Relaxed structures: Ga2GeTe

Films of Ga2GeTe with (11-20) faces were cut to different thicknesses. Each has the bulk's composition, and bare surfaces. Indices refer to the conventional cell of the ordered crystal (R3m). The in-plane lattice was held at the bulk's, and all atoms relaxed.

Ga2GeTe (R3m), relaxed in LDA (GPAW):
{"group": "R3m", "cell": {"a": 4.153, "c": 20.472}, "sites": [["Ga", "3a", 0, 0, 0.0142], ["Ga", "3a", 0, 0, 0.4836], ["Ge", "3a", 0, 0, 0.1323], ["Te", "3a", 0, 0, 0.6199]]}

The (11-20) surface of Ga2GeTe (R3m), 4.2 Å film, relaxed in LDA (GPAW):
8
Lattice="7.2331 -0.0001 0 -2.3845 6.7865 0 0 0 15.0768" pbc="T T F"
Ge 1.151 4.448 6.045
Te 5.769 0.936 6.439
Ga -0.769 3.41 7.09
Ga 1.142 6.475 7.418
Ga 2.335 3.082 7.659
Ga 0.423 0.017 7.987
Te 4.577 4.329 8.638
Ge 2.343 1.055 9.032

The (11-20) surface of Ga2GeTe (R3m), 6.2 Å film, relaxed in LDA (GPAW):
12
Lattice="7.2331 -0.0001 0 -2.3845 6.7865 0 0 0 17.1536" pbc="T T F"
Ge 1.476 4.216 6.131
Te 5.871 0.823 6.392
Ga -0.694 3.361 6.835
Ga 1.06 6.489 6.986
Ga 0.023 0.178 8.577
Ge 2.268 1.139 8.577
Ga 1.9 3.638 8.577
Te 4.645 4.289 8.577
Ga 1.06 6.489 10.168
Ga -0.694 3.361 10.319
Te 5.871 0.823 10.762
Ge 1.476 4.216 11.023

The (11-20) surface of Ga2GeTe (R3m), 8.3 Å film, relaxed in LDA (GPAW):
16
Lattice="7.2331 -0.0001 0 -2.3845 6.7865 0 0 0 19.2304" pbc="T T F"
Ge 1.442 4.225 6.041
Te 5.911 0.822 6.458
Ga -0.679 3.377 6.857
Ga 1.131 6.403 7.116
Ga 1.981 3.467 8.402
Ga 0.142 0.143 8.546
Te 4.655 4.268 8.542
Ge 2.388 1.047 8.697
Ge 1.196 4.441 10.534
Te 5.847 0.875 10.688
Ga -1.05 3.536 10.684
Ga 3.173 0.073 10.829
Ga 2.323 3.01 12.114
Ga -1.871 6.771 12.373
Te 4.718 4.215 12.772
Ge 2.634 0.832 13.19
